Computed properties of Na2TlBiI4Br2 (P1)

Na2TlBiI4Br2 was built from Na2TlBiI6 (R3) by replacing 33.3% of the I by Br in an ordered pattern.

r2SCAN: meta-GGA DFT (our DFT code), gave the structure
HSE06: hybrid DFT (VASP), at the r2SCAN geometry
PBEsol: plane-wave DFT (our DFT code), relaxed for itself

Computing times, on virtual CPUs of a shared AMD EPYC server
Method | k-points | One run
r2SCAN (our DFT code) | 4×4×4 | 3.3 min on 1 CPU
PBEsol (our DFT code) | 4×4×4 | 1.9 min on 1 CPU
r2SCAN+D4 (our DFT code) | 4×4×4 | 94 s on 1 CPU
HSE06 (VASP) | 2×2×2 | not given
One run is the wall time to compute the 10-atom cell from scratch, at fixed geometry with those k-points, plus any analysis of its bands, orbitals and charges, which differs between methods.

Spin-orbit coupling is left out of the properties listed below, though the crystal holds Bi, I and Tl. The formation energy's elemental references include the Br2 molecule and the I2 molecule.

Property | r2SCAN | HSE06 | PBEsol
Band gap (eV) | 2.75 | 3.10 | 2.25
Formation energy (eV/atom) | −1.166 | n/a | −1.042
Volume per atom (Å³) | 39.60 | n/a | 38.22
Mean static permittivity | 12.9 | n/a | 12.9
Bulk modulus (GPa) | n/a | n/a | 14
Harmonic-mean hole mass (m_e) | 0.88 | n/a | 0.78

At 0 K, r2SCAN finds no imaginary vibration at the zone centre. Its r2SCAN energy of mixing from Na2TlBiI6 and Na2TlBiBr6 in the R3 structure is +7 meV/atom.

The crystal is triclinic (P1). Its primitive cell in POSCAR format:
Na2TlBiI4Br2
1.0
3.9591 2.1584 7.3014
-3.9378 2.2975 7.2449
0.1324 -4.6505 7.3351
Na I Br Tl Bi
2 4 2 1 1
Direct
0.0162 0.9858 0.9944
0.518 0.5443 0.4954
0.9222 0.239 0.5916
0.2342 0.5604 0.9398
0.1337 0.7265 0.3815
0.748 0.3646 0.1353
0.5938 0.9321 0.2429
0.3707 0.1351 0.7056
0.7673 0.8376 0.8265
0.3362 0.3147 0.3272